Relaxed structures: Zr3Ti2N5

Shear strain was applied to Zr3Ti2N5 between [001] and [010]. The strain is the decrease of the right angle between them, in hundredths of a radian. Indices refer to the conventional cell of the ordered crystal (C2/m). On the cubic axes of the simpler crystal in which Ti and Zr aren't told apart, [001] is of the type <111> and [010] is of the type <110>. Only the atoms relaxed in the strained cells.

Zr3Ti2N5 (C2/m), relaxed in r2SCAN (VASP):
{"group": "C2/m", "cell": {"a": 10.484, "b": 3.159, "c": 7.74, "beta": 119.58}, "sites": [["N", "2a", 0, 0, 0], ["N", "4i", 0.0967, 0.5, 0.3925], ["N", "4i", 0.1988, 0, 0.811], ["Ti", "4i", 0.1068, 0.5, 0.9023], ["Zr", "2c", 0, 0, 0.5], ["Zr", "4i", 0.1955, 0, 0.288]]}

Zr3Ti2N5 (C2/m), relaxed in PBEsol (VASP):
{"group": "C2/m", "cell": {"a": 10.401, "b": 3.134, "c": 7.679, "beta": 119.57}, "sites": [["N", "2a", 0, 0, 0], ["N", "4i", 0.0962, 0.5, 0.3914], ["N", "4i", 0.1986, 0, 0.8126], ["Ti", "4i", 0.1049, 0.5, 0.9023], ["Zr", "2c", 0, 0, 0.5], ["Zr", "4i", 0.197, 0, 0.2896]]}

Zr3Ti2N5 (C2/m), +2.25% shear strain between [001] and [010], relaxed in r2SCAN (VASP):
{"group": "P-1", "cell": {"a": 3.16, "b": 5.458, "c": 7.033, "alpha": 97.83, "beta": 102.01, "gamma": 106.19}, "sites": [["N", "1a", 0, 0, 0], ["N", "2i", 0.204, 0.8009, 0.6075], ["N", "2i", 0.3904, 0.5866, 0.189], ["Ti", "2i", 0.2914, 0.6888, 0.9023], ["Zr", "1h", 0.5, 0.5, 0.5], ["Zr", "2i", 0.0931, 0.897, 0.288]]}

Zr3Ti2N5 (C2/m), +2.25% shear strain between [001] and [010], relaxed in PBEsol (VASP):
{"group": "P-1", "cell": {"a": 3.135, "b": 5.415, "c": 6.978, "alpha": 97.83, "beta": 102.01, "gamma": 106.19}, "sites": [["N", "1a", 0, 0, 0], ["N", "2i", 0.2045, 0.801, 0.6086], ["N", "2i", 0.3883, 0.5845, 0.1874], ["Ti", "2i", 0.2939, 0.6925, 0.9022], ["Zr", "1h", 0.5, 0.5, 0.5], ["Zr", "2i", 0.0932, 0.8955, 0.2896]]}

Zr3Ti2N5 (C2/m), +4.5% shear strain between [001] and [010], relaxed in r2SCAN (VASP):
{"group": "P-1", "cell": {"a": 3.16, "b": 5.442, "c": 7.008, "alpha": 98.29, "beta": 101.09, "gamma": 105.6}, "sites": [["N", "1a", 0, 0, 0], ["N", "2i", 0.2036, 0.8009, 0.6073], ["N", "2i", 0.393, 0.5865, 0.1892], ["Ti", "2i", 0.2872, 0.6886, 0.9022], ["Zr", "1h", 0.5, 0.5, 0.5], ["Zr", "2i", 0.0937, 0.897, 0.2879]]}

Zr3Ti2N5 (C2/m), +4.5% shear strain between [001] and [010], relaxed in PBEsol (VASP):
{"group": "P-1", "cell": {"a": 3.135, "b": 5.398, "c": 6.953, "alpha": 98.29, "beta": 101.09, "gamma": 105.6}, "sites": [["N", "1a", 0, 0, 0], ["N", "2i", 0.2041, 0.801, 0.6085], ["N", "2i", 0.3907, 0.5844, 0.1875], ["Ti", "2i", 0.2903, 0.6924, 0.9021], ["Zr", "1h", 0.5, 0.5, 0.5], ["Zr", "2i", 0.094, 0.8955, 0.2895]]}

Zr3Ti2N5 (C2/m), +6.75% shear strain between [001] and [010], relaxed in r2SCAN (VASP):
{"group": "P-1", "cell": {"a": 3.161, "b": 5.425, "c": 6.983, "alpha": 98.75, "beta": 100.17, "gamma": 105.02}, "sites": [["N", "1a", 0, 0, 0], ["N", "2i", 0.2031, 0.8009, 0.6071], ["N", "2i", 0.3958, 0.5864, 0.1895], ["Ti", "2i", 0.2826, 0.6882, 0.9021], ["Zr", "1h", 0.5, 0.5, 0.5], ["Zr", "2i", 0.0944, 0.897, 0.2877]]}

Zr3Ti2N5 (C2/m), +6.75% shear strain between [001] and [010], relaxed in PBEsol (VASP):
{"group": "P-1", "cell": {"a": 3.136, "b": 5.382, "c": 6.928, "alpha": 98.75, "beta": 100.17, "gamma": 105.02}, "sites": [["N", "1a", 0, 0, 0], ["N", "2i", 0.2036, 0.8011, 0.6083], ["N", "2i", 0.3933, 0.5843, 0.1877], ["Ti", "2i", 0.2863, 0.6921, 0.9018], ["Zr", "1h", 0.5, 0.5, 0.5], ["Zr", "2i", 0.0949, 0.8954, 0.2894]]}
